Relaxed structures: Ta2TiGe3C6

In Ta2TiGe3C6, every Ti atom was replaced by Cr, Nb or Hf. Each began in the structure of Ta2TiGe3C6, and the atoms and the lattice relaxed within its symmetry.

Ta2TiGe3C6 (P3m1), relaxed in HSE06:
{"group": "P3m1", "cell": {"a": 3.285, "c": 16.523}, "sites": [["C", "1a", 0, 0, 0.2171], ["C", "1a", 0, 0, 0.5361], ["C", "1b", "1/3", "2/3", 0.3769], ["C", "1b", "1/3", "2/3", 0.8763], ["C", "1c", "2/3", "1/3", 0.038], ["C", "1c", "2/3", "1/3", 0.7019], ["Ge", "1a", 0, 0, 0.3409], ["Ge", "1b", "1/3", "2/3", 0.5009], ["Ge", "1b", "1/3", "2/3", 0.9997], ["Ta", "1c", "2/3", "1/3", 0.1683], ["Ta", "1c", "2/3", "1/3", 0.8263], ["Ti", "1a", 0, 0, 0.6638]]}

Ta2TiGe3C6 (P3m1), relaxed in HISS:
{"group": "P3m1", "cell": {"a": 3.272, "c": 16.436}, "sites": [["C", "1a", 0, 0, 0.2175], ["C", "1a", 0, 0, 0.5356], ["C", "1b", "1/3", "2/3", 0.3769], ["C", "1b", "1/3", "2/3", 0.8766], ["C", "1c", "2/3", "1/3", 0.0374], ["C", "1c", "2/3", "1/3", 0.7019], ["Ge", "1a", 0, 0, 0.341], ["Ge", "1b", "1/3", "2/3", 0.5006], ["Ge", "1b", "1/3", "2/3", 0.9997], ["Ta", "1c", "2/3", "1/3", 0.1685], ["Ta", "1c", "2/3", "1/3", 0.8266], ["Ti", "1a", 0, 0, 0.6637]]}

Ta2CrGe3C6 (P3m1), spin-polarized, relaxed in PBEsol:
{"group": "P3m1", "cell": {"a": 3.247, "c": 16.281}, "sites": [["C", "1a", 0, 0, 0.2195], ["C", "1a", 0, 0, 0.5446], ["C", "1b", "1/3", "2/3", 0.3821], ["C", "1b", "1/3", "2/3", 0.8721], ["C", "1c", "2/3", "1/3", 0.0376], ["C", "1c", "2/3", "1/3", 0.6862], ["Cr", "1a", 0, 0, 0.6688], ["Ge", "1a", 0, 0, 0.3449], ["Ge", "1b", "1/3", "2/3", 0.5082], ["Ge", "1b", "1/3", "2/3", 0.9968], ["Ta", "1c", "2/3", "1/3", 0.1681], ["Ta", "1c", "2/3", "1/3", 0.8173]]}

Ta2CrGe3C6 (P3m1), spin-polarized, relaxed in HSE06:
{"group": "P3m1", "cell": {"a": 3.265, "c": 16.475}, "sites": [["C", "1a", 0, 0, 0.2179], ["C", "1a", 0, 0, 0.5384], ["C", "1b", "1/3", "2/3", 0.3784], ["C", "1b", "1/3", "2/3", 0.8746], ["C", "1c", "2/3", "1/3", 0.0369], ["C", "1c", "2/3", "1/3", 0.7013], ["Cr", "1a", 0, 0, 0.6621], ["Ge", "1a", 0, 0, 0.3422], ["Ge", "1b", "1/3", "2/3", 0.503], ["Ge", "1b", "1/3", "2/3", 0.9994], ["Ta", "1c", "2/3", "1/3", 0.1681], ["Ta", "1c", "2/3", "1/3", 0.8239]]}

Ta2CrGe3C6 (P3m1), spin-polarized, relaxed in HISS:
{"group": "P3m1", "cell": {"a": 3.253, "c": 16.418}, "sites": [["C", "1a", 0, 0, 0.218], ["C", "1a", 0, 0, 0.5372], ["C", "1b", "1/3", "2/3", 0.3778], ["C", "1b", "1/3", "2/3", 0.8753], ["C", "1c", "2/3", "1/3", 0.0364], ["C", "1c", "2/3", "1/3", 0.7025], ["Cr", "1a", 0, 0, 0.6617], ["Ge", "1a", 0, 0, 0.3421], ["Ge", "1b", "1/3", "2/3", 0.5022], ["Ge", "1b", "1/3", "2/3", 0.9998], ["Ta", "1c", "2/3", "1/3", 0.1683], ["Ta", "1c", "2/3", "1/3", 0.8248]]}

Ta2NbGe3C6 (P3m1), relaxed in PBEsol:
{"group": "P3m1", "cell": {"a": 3.277, "c": 16.785}, "sites": [["C", "1a", 0, 0, 0.2168], ["C", "1a", 0, 0, 0.5324], ["C", "1b", "1/3", "2/3", 0.3743], ["C", "1b", "1/3", "2/3", 0.8811], ["C", "1c", "2/3", "1/3", 0.0412], ["C", "1c", "2/3", "1/3", 0.706], ["Ge", "1a", 0, 0, 0.3374], ["Ge", "1b", "1/3", "2/3", 0.0022], ["Ge", "1b", "1/3", "2/3", 0.4957], ["Nb", "1a", 0, 0, 0.6617], ["Ta", "1c", "2/3", "1/3", 0.1678], ["Ta", "1c", "2/3", "1/3", 0.8296]]}

Ta2NbGe3C6 (P3m1), relaxed in HSE06:
{"group": "P3m1", "cell": {"a": 3.286, "c": 16.759}, "sites": [["C", "1a", 0, 0, 0.2171], ["C", "1a", 0, 0, 0.5323], ["C", "1b", "1/3", "2/3", 0.3745], ["C", "1b", "1/3", "2/3", 0.8804], ["C", "1c", "2/3", "1/3", 0.0403], ["C", "1c", "2/3", "1/3", 0.7053], ["Ge", "1a", 0, 0, 0.3378], ["Ge", "1b", "1/3", "2/3", 0.0026], ["Ge", "1b", "1/3", "2/3", 0.4957], ["Nb", "1a", 0, 0, 0.6623], ["Ta", "1c", "2/3", "1/3", 0.1684], ["Ta", "1c", "2/3", "1/3", 0.8296]]}

Ta2NbGe3C6 (P3m1), relaxed in HISS:
{"group": "P3m1", "cell": {"a": 3.274, "c": 16.672}, "sites": [["C", "1a", 0, 0, 0.2175], ["C", "1a", 0, 0, 0.5318], ["C", "1b", "1/3", "2/3", 0.3745], ["C", "1b", "1/3", "2/3", 0.8805], ["C", "1c", "2/3", "1/3", 0.0395], ["C", "1c", "2/3", "1/3", 0.7053], ["Ge", "1a", 0, 0, 0.338], ["Ge", "1b", "1/3", "2/3", 0.0027], ["Ge", "1b", "1/3", "2/3", 0.4955], ["Nb", "1a", 0, 0, 0.6624], ["Ta", "1c", "2/3", "1/3", 0.1686], ["Ta", "1c", "2/3", "1/3", 0.8299]]}

Ta2HfGe3C6 (P3m1), relaxed in PBEsol:
{"group": "P3m1", "cell": {"a": 3.308, "c": 16.805}, "sites": [["C", "1a", 0, 0, 0.2149], ["C", "1a", 0, 0, 0.529], ["C", "1b", "1/3", "2/3", 0.372], ["C", "1b", "1/3", "2/3", 0.8818], ["C", "1c", "2/3", "1/3", 0.0408], ["C", "1c", "2/3", "1/3", 0.7124], ["Ge", "1a", 0, 0, 0.3361], ["Ge", "1b", "1/3", "2/3", 0.0025], ["Ge", "1b", "1/3", "2/3", 0.4936], ["Hf", "1a", 0, 0, 0.6621], ["Ta", "1c", "2/3", "1/3", 0.1677], ["Ta", "1c", "2/3", "1/3", 0.8331]]}

Ta2HfGe3C6 (P3m1), relaxed in HSE06:
{"group": "P3m1", "cell": {"a": 3.321, "c": 16.793}, "sites": [["C", "1a", 0, 0, 0.2148], ["C", "1a", 0, 0, 0.5286], ["C", "1b", "1/3", "2/3", 0.3718], ["C", "1b", "1/3", "2/3", 0.8813], ["C", "1c", "2/3", "1/3", 0.04], ["C", "1c", "2/3", "1/3", 0.7127], ["Ge", "1a", 0, 0, 0.3363], ["Ge", "1b", "1/3", "2/3", 0.0027], ["Ge", "1b", "1/3", "2/3", 0.4933], ["Hf", "1a", 0, 0, 0.6628], ["Ta", "1c", "2/3", "1/3", 0.1681], ["Ta", "1c", "2/3", "1/3", 0.8339]]}

Ta2HfGe3C6 (P3m1), relaxed in HISS:
{"group": "P3m1", "cell": {"a": 3.308, "c": 16.708}, "sites": [["C", "1a", 0, 0, 0.2152], ["C", "1a", 0, 0, 0.5281], ["C", "1b", "1/3", "2/3", 0.3717], ["C", "1b", "1/3", "2/3", 0.8816], ["C", "1c", "2/3", "1/3", 0.0395], ["C", "1c", "2/3", "1/3", 0.7127], ["Ge", "1a", 0, 0, 0.3365], ["Ge", "1b", "1/3", "2/3", 0.0027], ["Ge", "1b", "1/3", "2/3", 0.493], ["Hf", "1a", 0, 0, 0.6629], ["Ta", "1c", "2/3", "1/3", 0.1683], ["Ta", "1c", "2/3", "1/3", 0.8341]]}

Ta2CrGe3C6 (P3m1), held on the lattice of Ta2TiGe3C6, spin-polarized, relaxed in r2SCAN:
{"group": "P3m1", "cell": {"a": 3.289, "c": 16.577}, "sites": [["C", "1a", 0, 0, 0.2176], ["C", "1a", 0, 0, 0.5397], ["C", "1b", "1/3", "2/3", 0.3788], ["C", "1b", "1/3", "2/3", 0.8739], ["C", "1c", "2/3", "1/3", 0.0374], ["C", "1c", "2/3", "1/3", 0.6996], ["Cr", "1a", 0, 0, 0.6632], ["Ge", "1a", 0, 0, 0.3421], ["Ge", "1b", "1/3", "2/3", 0.504], ["Ge", "1b", "1/3", "2/3", 0.9986], ["Ta", "1c", "2/3", "1/3", 0.168], ["Ta", "1c", "2/3", "1/3", 0.8233]]}

Ta2CrGe3C6 (P3m1), held on the lattice of Ta2TiGe3C6, spin-polarized, relaxed in PBEsol:
{"group": "P3m1", "cell": {"a": 3.275, "c": 16.543}, "sites": [["C", "1a", 0, 0, 0.2185], ["C", "1a", 0, 0, 0.5446], ["C", "1b", "1/3", "2/3", 0.3816], ["C", "1b", "1/3", "2/3", 0.8716], ["C", "1c", "2/3", "1/3", 0.0381], ["C", "1c", "2/3", "1/3", 0.6881], ["Cr", "1a", 0, 0, 0.6686], ["Ge", "1a", 0, 0, 0.3444], ["Ge", "1b", "1/3", "2/3", 0.5081], ["Ge", "1b", "1/3", "2/3", 0.997], ["Ta", "1c", "2/3", "1/3", 0.1678], ["Ta", "1c", "2/3", "1/3", 0.8177]]}

Ta2CrGe3C6 (P3m1), held on the lattice of Ta2TiGe3C6, spin-polarized, relaxed in HSE06:
{"group": "P3m1", "cell": {"a": 3.285, "c": 16.522}, "sites": [["C", "1a", 0, 0, 0.2173], ["C", "1a", 0, 0, 0.5385], ["C", "1b", "1/3", "2/3", 0.3782], ["C", "1b", "1/3", "2/3", 0.8742], ["C", "1c", "2/3", "1/3", 0.0369], ["C", "1c", "2/3", "1/3", 0.7017], ["Cr", "1a", 0, 0, 0.6624], ["Ge", "1a", 0, 0, 0.3421], ["Ge", "1b", "1/3", "2/3", 0.5031], ["Ge", "1b", "1/3", "2/3", 0.9994], ["Ta", "1c", "2/3", "1/3", 0.1681], ["Ta", "1c", "2/3", "1/3", 0.8241]]}

Ta2CrGe3C6 (P3m1), held on the lattice of Ta2TiGe3C6, spin-polarized, relaxed in HISS:
{"group": "P3m1", "cell": {"a": 3.272, "c": 16.435}, "sites": [["C", "1a", 0, 0, 0.2175], ["C", "1a", 0, 0, 0.5372], ["C", "1b", "1/3", "2/3", 0.3777], ["C", "1b", "1/3", "2/3", 0.875], ["C", "1c", "2/3", "1/3", 0.0364], ["C", "1c", "2/3", "1/3", 0.7029], ["Cr", "1a", 0, 0, 0.6621], ["Ge", "1a", 0, 0, 0.3421], ["Ge", "1b", "1/3", "2/3", 0.5023], ["Ge", "1b", "1/3", "2/3", 0.9997], ["Ta", "1c", "2/3", "1/3", 0.1683], ["Ta", "1c", "2/3", "1/3", 0.8251]]}
